Relaxed structures from a DFT study of 3C-SiC (F-43m) with P on 3.12% of the Si sites (1.5×10²¹ cm⁻³); periodic array of neutral dopants, at the undoped r2SCAN lattice

They can include metastable forms, forms that only their symmetry keeps from distorting, and reference structures, such as a clean host or a free molecule. Many lattices were held, and may come from another functional.

A doped cell (32 C, 1 P and 31 Si atoms), relaxed in r2SCAN on the undoped crystal's lattice:
64
Lattice="8.7134 0 0 0 8.7134 0 0 0 8.7134" pbc="T T T"
Si 6.53 2.183 0.015
Si 2.18 6.533 0.015
C 1.052 1.056 1.052
C 5.442 1.091 1.087
C 3.259 3.262 1.087
C 7.622 3.27 1.087
C 1.088 5.445 1.088
C 5.45 5.454 1.087
C 3.267 7.625 1.088
C 7.657 7.66 1.052
Si 6.53 0.018 2.18
Si 4.353 2.181 2.177
Si 8.694 2.183 2.18
Si 2.178 4.356 2.178
Si 6.531 4.359 2.178
Si 0.015 6.532 2.18
Si 4.356 6.535 2.178
Si 2.18 8.697 2.18
C 3.259 1.091 3.259
C 7.622 1.09 3.267
C 1.087 3.262 3.259
C 5.444 3.269 3.266
C 3.265 5.447 3.265
C 7.621 5.454 3.259
C 1.088 7.625 3.268
C 5.451 7.625 3.259
Si 4.354 0.001 4.355
Si 8.711 0.001 4.355
Si 2.177 2.181 4.353
Si 6.532 2.181 4.356
Si 4.354 4.358 4.355
Si 8.711 4.358 4.354
Si 2.178 6.535 4.357
Si 6.532 6.535 4.354
C 1.087 1.091 5.443
C 3.265 3.269 5.444
C 5.444 5.447 5.444
C 7.622 7.625 5.443
C 5.451 1.091 5.451
C 7.622 3.262 5.45
C 1.087 5.454 5.451
C 3.259 7.626 5.451
Si 2.18 0.018 6.53
Si 0.015 2.183 6.529
Si 4.356 2.181 6.532
Si 2.177 4.36 6.532
Si 6.532 4.357 6.532
Si 4.353 6.535 6.532
Si 8.695 6.533 6.53
Si 6.529 8.698 6.529
C 3.267 1.091 7.622
C 1.087 3.27 7.622
C 5.451 3.262 7.622
C 7.622 5.446 7.622
C 3.258 5.455 7.622
C 5.442 7.626 7.622
C 7.657 1.055 7.657
C 1.052 7.661 7.657
Si 4.354 0.001 8.712
P 8.711 0.001 8.712
Si 2.18 2.184 8.694
Si 4.354 4.358 8.711
Si 8.712 4.358 8.711
Si 6.529 6.533 8.694
